Relaxed structures: W3MoGeSi7

In W3MoGeSi7, every Mo atom was replaced by V, Zr or Nb. Each began in the structure of W3MoGeSi7, and the atoms and the lattice relaxed within its symmetry.

W3ZrGeSi7 (I4mm), held on the lattice of W3MoGeSi7, relaxed in PBE (GPAW):
{"group": "I4mm", "cell": {"a": 4.589, "c": 15.843}, "sites": [["Ge", "2a", 0, 0, 0.9174], ["Si", "2a", 0, 0, 0.0838], ["Si", "2a", 0, 0, 0.4186], ["Si", "2a", 0, 0, 0.5816], ["Si", "4b", 0, 0.5, 0.1641], ["Si", "4b", 0, 0.5, 0.3343], ["W", "2a", 0, 0, 0.2503], ["W", "4b", 0, 0.5, 0.0012], ["Zr", "2a", 0, 0, 0.749]]}
